Relaxed structures: Ga2S3

Hydrostatic pressure was applied to Ga2S3. The atoms and the lattice relaxed at each pressure.

Ga2S3 (Imm2), relaxed in LDA (VASP):
{"group": "Imm2", "cell": {"a": 3.613, "b": 10.872, "c": 5.187}, "sites": [["Ga", "4d", 0, 0.159, 0.9916], ["S", "2a", 0, 0, 0.7318], ["S", "4d", 0, 0.3408, 0.7675]]}

Ga2S3 (Imm2), relaxed in SCAN (VASP):
{"group": "Imm2", "cell": {"a": 3.667, "b": 11.079, "c": 5.341}, "sites": [["Ga", "4d", 0, 0.3406, 0.0072], ["S", "2b", 0, 0.5, 0.2533], ["S", "4d", 0, 0.1647, 0.2411]]}

Ga2S3 (Imm2), relaxed in WC (SIESTA):
{"group": "Imm2", "cell": {"a": 3.657, "b": 11.012, "c": 5.276}, "sites": [["Ga", "4d", 0, 0.3407, 0.009], ["S", "2b", 0, 0.5, 0.2681], ["S", "4d", 0, 0.1583, 0.2319]]}

Ga2S3 (Imm2), at 2 GPa, relaxed in LDA (VASP):
{"group": "Imm2", "cell": {"a": 3.576, "b": 10.728, "c": 5.088}, "sites": [["Ga", "4d", 0, 0.3413, 0.9911], ["S", "2b", 0, 0.5, 0.7222], ["S", "4d", 0, 0.1558, 0.7728]]}

Ga2S3 (Imm2), at 2 GPa, relaxed in SCAN (VASP):
{"group": "Imm2", "cell": {"a": 3.631, "b": 10.91, "c": 5.241}, "sites": [["Ga", "4d", 0, 0.1589, 0.0073], ["S", "2a", 0, 0, 0.2636], ["S", "4d", 0, 0.3389, 0.2359]]}

Ga2S3 (Imm2), at 2 GPa, relaxed in WC (SIESTA):
{"group": "Imm2", "cell": {"a": 3.616, "b": 10.857, "c": 5.171}, "sites": [["Ga", "4d", 0, 0.1591, 0.0096], ["S", "2a", 0, 0, 0.278], ["S", "4d", 0, 0.3453, 0.2264]]}

Ga2S3 (Imm2), at 4 GPa, relaxed in LDA (VASP):
{"group": "Imm2", "cell": {"a": 3.545, "b": 10.613, "c": 5.017}, "sites": [["Ga", "4d", 0, 0.1587, 0.9907], ["S", "2a", 0, 0, 0.7154], ["S", "4d", 0, 0.3468, 0.7766]]}

Ga2S3 (Imm2), at 4 GPa, relaxed in SCAN (VASP):
{"group": "Imm2", "cell": {"a": 3.599, "b": 10.804, "c": 5.148}, "sites": [["Ga", "4d", 0, 0.3411, 0.0082], ["S", "2b", 0, 0.5, 0.271], ["S", "4d", 0, 0.1583, 0.2313]]}

Ga2S3 (Imm2), at 4 GPa, relaxed in WC (SIESTA):
{"group": "Imm2", "cell": {"a": 3.582, "b": 10.733, "c": 5.09}, "sites": [["Ga", "4d", 0, 0.3409, 0.99], ["S", "2b", 0, 0.5, 0.7147], ["S", "4d", 0, 0.152, 0.7777]]}

Ga2S3 (Imm2), at 6 GPa, relaxed in LDA (VASP):
{"group": "Imm2", "cell": {"a": 3.517, "b": 10.517, "c": 4.959}, "sites": [["Ga", "4d", 0, 0.3413, 0.9903], ["S", "2b", 0, 0.5, 0.7102], ["S", "4d", 0, 0.1512, 0.7796]]}

Ga2S3 (Imm2), at 6 GPa, relaxed in SCAN (VASP):
{"group": "Imm2", "cell": {"a": 3.574, "b": 10.716, "c": 5.07}, "sites": [["Ga", "4d", 0, 0.3414, 0.9913], ["S", "2b", 0, 0.5, 0.7225], ["S", "4d", 0, 0.1562, 0.7724]]}

Ga2S3 (Imm2), at 6 GPa, relaxed in WC (SIESTA):
{"group": "Imm2", "cell": {"a": 3.55, "b": 10.634, "c": 5.027}, "sites": [["Ga", "4d", 0, 0.1592, 0.0105], ["S", "2a", 0, 0, 0.2907], ["S", "4d", 0, 0.3501, 0.2192]]}
